Relaxed structures: Hf2Ti3CN4

Biaxial strain was applied to Hf2Ti3CN4 in the (110) plane. Positive strain is tensile. The atoms and the rest of the lattice relaxed, so that the only stress is the imposed one.

Hf2Ti3CN4 (I4mm), relaxed in PBEsol (Quantum ESPRESSO):
{"group": "I4mm", "cell": {"a": 3.083, "c": 21.839}, "sites": [["C", "2a", 0, 0, 0.9048], ["Hf", "2a", 0, 0, 0.1946], ["Hf", "2a", 0, 0, 0.8045], ["N", "2a", 0, 0, 0.0962], ["N", "2a", 0, 0, 0.301], ["N", "2a", 0, 0, 0.5006], ["N", "2a", 0, 0, 0.697], ["Ti", "2a", 0, 0, 0.0006], ["Ti", "2a", 0, 0, 0.4066], ["Ti", "2a", 0, 0, 0.5941]]}

Hf2Ti3CN4 (I4mm), relaxed in optB86b-vdW (VASP):
{"group": "I4mm", "cell": {"a": 3.098, "c": 21.956}, "sites": [["C", "2a", 0, 0, 0.9046], ["Hf", "2a", 0, 0, 0.1946], ["Hf", "2a", 0, 0, 0.8046], ["N", "2a", 0, 0, 0.0964], ["N", "2a", 0, 0, 0.3007], ["N", "2a", 0, 0, 0.5006], ["N", "2a", 0, 0, 0.6973], ["Ti", "2a", 0, 0, 0.0005], ["Ti", "2a", 0, 0, 0.4066], ["Ti", "2a", 0, 0, 0.5941]]}

Hf2Ti3CN4 (I4mm), -1% biaxial strain in the (110) plane, relaxed in PBEsol (Quantum ESPRESSO):
{"group": "Fmm2", "cell": {"a": 4.317, "b": 4.378, "c": 21.62}, "sites": [["C", "4a", 0, 0, 0.9047], ["Hf", "4a", 0, 0, 0.1951], ["Hf", "4a", 0, 0, 0.8041], ["N", "4a", 0, 0, 0.0962], ["N", "4a", 0, 0, 0.3013], ["N", "4a", 0, 0, 0.5006], ["N", "4a", 0, 0, 0.697], ["Ti", "4a", 0, 0, 0.0005], ["Ti", "4a", 0, 0, 0.4061], ["Ti", "4a", 0, 0, 0.5945]]}

Hf2Ti3CN4 (I4mm), -2% biaxial strain in the (110) plane, relaxed in PBEsol (Quantum ESPRESSO):
{"group": "Fmm2", "cell": {"a": 4.273, "b": 4.397, "c": 21.402}, "sites": [["C", "4a", 0, 0, 0.9046], ["Hf", "4a", 0, 0, 0.1956], ["Hf", "4a", 0, 0, 0.8037], ["N", "4a", 0, 0, 0.0963], ["N", "4a", 0, 0, 0.3015], ["N", "4a", 0, 0, 0.5005], ["N", "4a", 0, 0, 0.6968], ["Ti", "4a", 0, 0, 0.0005], ["Ti", "4a", 0, 0, 0.4057], ["Ti", "4a", 0, 0, 0.5948]]}

Hf2Ti3CN4 (I4mm), -3% biaxial strain in the (110) plane, relaxed in PBEsol (Quantum ESPRESSO):
{"group": "Fmm2", "cell": {"a": 4.23, "b": 4.415, "c": 21.184}, "sites": [["C", "4a", 0, 0, 0.9045], ["Hf", "4a", 0, 0, 0.196], ["Hf", "4a", 0, 0, 0.8034], ["N", "4a", 0, 0, 0.0963], ["N", "4a", 0, 0, 0.3018], ["N", "4a", 0, 0, 0.5005], ["N", "4a", 0, 0, 0.6967], ["Ti", "4a", 0, 0, 0.0005], ["Ti", "4a", 0, 0, 0.4053], ["Ti", "4a", 0, 0, 0.5951]]}

Hf2Ti3CN4 (I4mm), -3% biaxial strain in the (110) plane, relaxed in optB86b-vdW (VASP):
{"group": "Fmm2", "cell": {"a": 4.25, "b": 4.437, "c": 21.297}, "sites": [["C", "4a", 0, 0, 0.9044], ["Hf", "4a", 0, 0, 0.1959], ["Hf", "4a", 0, 0, 0.8035], ["N", "4a", 0, 0, 0.0964], ["N", "4a", 0, 0, 0.3016], ["N", "4a", 0, 0, 0.5005], ["N", "4a", 0, 0, 0.6969], ["Ti", "4a", 0, 0, 0.0004], ["Ti", "4a", 0, 0, 0.4053], ["Ti", "4a", 0, 0, 0.595]]}

Hf2Ti3CN4 (I4mm), -3% biaxial strain in the (110) plane, relaxed in r2SCAN (VASP):
{"group": "Fmm2", "cell": {"a": 4.254, "b": 4.445, "c": 21.347}, "sites": [["C", "4a", 0, 0, 0.9042], ["Hf", "4a", 0, 0, 0.1956], ["Hf", "4a", 0, 0, 0.8039], ["N", "4a", 0, 0, 0.0966], ["N", "4a", 0, 0, 0.3011], ["N", "4a", 0, 0, 0.5006], ["N", "4a", 0, 0, 0.6972], ["Ti", "4a", 0, 0, 0.0003], ["Ti", "4a", 0, 0, 0.4056], ["Ti", "4a", 0, 0, 0.5949]]}

Hf2Ti3CN4 (I4mm), -3% biaxial strain in the (110) plane, other dimensions held, relaxed in PBEsol (Quantum ESPRESSO):
{"group": "Fmm2", "cell": {"a": 4.23, "b": 4.361, "c": 21.184}, "sites": [["C", "4a", 0, 0, 0.9045], ["Hf", "4a", 0, 0, 0.1959], ["Hf", "4a", 0, 0, 0.8034], ["N", "4a", 0, 0, 0.0963], ["N", "4a", 0, 0, 0.3018], ["N", "4a", 0, 0, 0.5005], ["N", "4a", 0, 0, 0.6967], ["Ti", "4a", 0, 0, 0.0005], ["Ti", "4a", 0, 0, 0.4053], ["Ti", "4a", 0, 0, 0.5951]]}
